Computed properties of Rb2AcYTe2S2 (P2/m)

This crystal was modelled from Rb2AcYSe4 (P2/m) by replacing Se by Te, then replacing 50% of the Te by S in an ordered pattern.

We optimised the atoms and lattice with plane-wave r2SCAN in our DFT code, keeping the symmetry. We then ran the hybrid HSE06 (VASP) on the result. For comparison we relaxed it with PBEsol (our DFT code) and r2SCAN+SOC (our DFT code).

Computing times, on virtual CPUs of a shared AMD EPYC server
Method | k-points | One run
r2SCAN (our DFT code) | 4×6×3 | 71 s on 1 CPU
PBEsol (our DFT code) | 4×6×3 | 64 s on 1 CPU
r2SCAN+SOC (our DFT code) | 4×6×3 | 74 s on 4 CPUs
TM (VASP) | 4×6×3 | not given
HSE06 (VASP) | 2×3×2 | not given
DD-RSH-CAM (VASP) | 2×3×2 | not given
One run is the wall time to compute the 8-atom cell from scratch, at fixed geometry with those k-points, plus any analysis of its bands, orbitals and charges, which differs between methods. One run of DD-RSH-CAM (VASP) leaves out the run for its permittivity.

The formation energy's elemental references include the S8 molecule.

The crystal is monoclinic (P2/m). Its primitive cell in extended XYZ format, in Å:
8
Lattice="7.7738 0 -0.1488 0 4.5075 0 -2.7327 0 8.3053" pbc="T T T"
Te -0.203 0 5.937
Te 5.244 0 2.219
S 1.036 2.254 2.683
S 4.005 2.254 5.474
Rb 0 0 0
Rb 3.887 2.254 -0.074
Y -1.366 2.254 4.153
Ac 2.521 0 4.078

Ac has 4 S at 3.04 and 2 Te at 3.30 Å; Y has 2 S at 2.82 and 4 Te at 3.10 Å.

At 0 K, r2SCAN finds a vibration that is very soft or unstable. Its r2SCAN energy of mixing from Rb2AcYTe4 and Rb2AcYS4 in the P2/m structure is +41 meV/atom.

Property | r2SCAN | HSE06 | PBEsol | r2SCAN+SOC
Band gap (eV) | 2.23 | 2.65 | 1.70 | 2.03
Formation energy (eV/atom) | −1.901 | n/a | −1.612 | −1.895
Volume per atom (Å³) | 36.15 | n/a | 34.71 | 36.11
Bulk modulus (GPa) | n/a | n/a | 31 | n/a
Harmonic-mean hole mass (m_e) | 0.47 | n/a | 0.40 | 0.44
Long-wavelength refractive index | 2.18 | n/a | 2.35 | n/a
Shear modulus (GPa) | n/a | n/a | 19 | n/a

In r2SCAN the gap is direct; the valence edge is mainly Te p; the conduction edge is mainly Y d.